Relaxed structures: Mg3Ga2O6

In Mg3Ga2O6, every Ga atom was replaced by Al, Sc or Y. Each began in the structure of Mg3Ga2O6, and the atoms and the lattice relaxed within its symmetry.

Mg3Sc2O6 (R3m), relaxed in r2SCAN:
{"group": "R3m", "cell": {"a": 3.349, "c": 41.216}, "sites": [["Mg", "3a", 0, 0, 0.1324], ["Mg", "3a", 0, 0, 0.2615], ["Mg", "3a", 0, 0, 0.738], ["O", "3a", 0, 0, 0.0848], ["O", "3a", 0, 0, 0.1956], ["O", "3a", 0, 0, 0.3086], ["O", "3a", 0, 0, 0.6903], ["O", "3a", 0, 0, 0.8119], ["O", "3a", 0, 0, 0.9138], ["Sc", "3a", 0, 0, 0.8632], ["Sc", "3a", 0, 0, 0.9999]]}

Mg3Al2O6 (R3m), held on the lattice of Mg3Ga2O6, relaxed in r2SCAN:
{"group": "R3m", "cell": {"a": 3.216, "c": 40.673}, "sites": [["Al", "3a", 0, 0, 0.864], ["Al", "3a", 0, 0, 0.9978], ["Mg", "3a", 0, 0, 0.1356], ["Mg", "3a", 0, 0, 0.2592], ["Mg", "3a", 0, 0, 0.7364], ["O", "3a", 0, 0, 0.0864], ["O", "3a", 0, 0, 0.1973], ["O", "3a", 0, 0, 0.3085], ["O", "3a", 0, 0, 0.687], ["O", "3a", 0, 0, 0.8175], ["O", "3a", 0, 0, 0.9104]]}

Mg3Al2O6 (R3m), held on the lattice of Mg3Ga2O6, relaxed in PBEsol:
{"group": "R3m", "cell": {"a": 3.227, "c": 40.694}, "sites": [["Al", "3a", 0, 0, 0.864], ["Al", "3a", 0, 0, 0.9978], ["Mg", "3a", 0, 0, 0.1356], ["Mg", "3a", 0, 0, 0.2592], ["Mg", "3a", 0, 0, 0.7364], ["O", "3a", 0, 0, 0.0863], ["O", "3a", 0, 0, 0.1973], ["O", "3a", 0, 0, 0.3086], ["O", "3a", 0, 0, 0.6869], ["O", "3a", 0, 0, 0.8175], ["O", "3a", 0, 0, 0.9104]]}
